Relaxed structures: In2AsSb

Films of In2AsSb with (11-20) faces were cut to different thicknesses. Each has the bulk's composition, and bare surfaces. The in-plane lattice was held at the bulk's, and all atoms relaxed.

The (11-20) surface of In2AsSb (P3m1), 9.0 Å film, relaxed in PBE (VASP):
16
Lattice="7.4483 0 0 0 7.8394 0 0 0 19.787" pbc="T T F"
Sb 6.399 6.38 6.05
As 2.683 1.384 6.45
In 0.164 0.879 7.046
In 3.822 6.925 7.117
In 7.352 5.334 8.554
In 3.414 2.579 8.734
Sb 6.327 2.664 8.836
As 2.611 5.213 8.777
As 2.611 1.293 11.01
Sb 6.327 6.584 10.95
In 3.414 6.498 11.053
In 7.352 1.414 11.233
In 3.822 3.006 12.67
In 0.164 4.799 12.741
As 2.683 5.303 13.337
Sb 6.399 2.46 13.737
